Bi2Ta2O7 (Fd-3m)

This crystal was derived from Bi2Ir2O7 (Fd-3m) by replacing Ir by Ta.

The geometry is from r2SCAN (VASP, 520 eV cutoff) under symmetry constraints. Values from the machine-learned potential PET-OMat-S follow a separate relaxation.

Computing times, on virtual CPUs of a shared Intel Xeon server
Method | k-points | One run
r2SCAN (VASP) | 6×6×6 | not given
r2SCAN (GPAW) | 6×6×6 | 11 min on 8 CPUs
mBEEF (VASP) | 6×6×6 | not given
TPSS (VASP) | 6×6×6 | not given
HSE06 (VASP) | 3×3×3 | not given
PET-OMat-S | n/a | under 1 s on 1 CPU
One run is the wall time to compute the 22-atom cell from scratch, at fixed geometry with those k-points, plus any analysis of its bands, orbitals and charges, which differs between methods.

A machine-learned potential finds that this structure, once disturbed, distorts and gains at least 66 meV per atom. The density of states is a broadened average over interpolated bands, and can be 20% or more from the value at the Fermi level itself.

{"space_group": "Fd-3m (No. 227, origin choice 1)", "abc_angstrom": [10.697, 10.697, 10.697], "angles": [90, 90, 90], "sites": [["O", "8a", 0, 0, 0], ["O", "48f", 0, 0, 0.3102], ["Ta", "16d", 0.125, 0.125, 0.625], ["Bi", "16c", 0.125, 0.125, 0.125]]}

Property | Method and value
Formation energy (eV/atom) | r2SCAN gives −2.157
Volume per atom (Å³) | r2SCAN gives 13.91, PET-OMat-S gives 14.20
Bulk modulus (GPa) | PET-OMat-S gives 160
Density of states within 0.4 eV of E_F (states/eV per atom) | r2SCAN gives 0.53

It has no band gap in r2SCAN, and the states at the Fermi level are mainly Ta d and Bi p.

At 0 K, PET-OMat-S finds it unstable, with imaginary vibration at the zone centre (down to 54i cm⁻¹).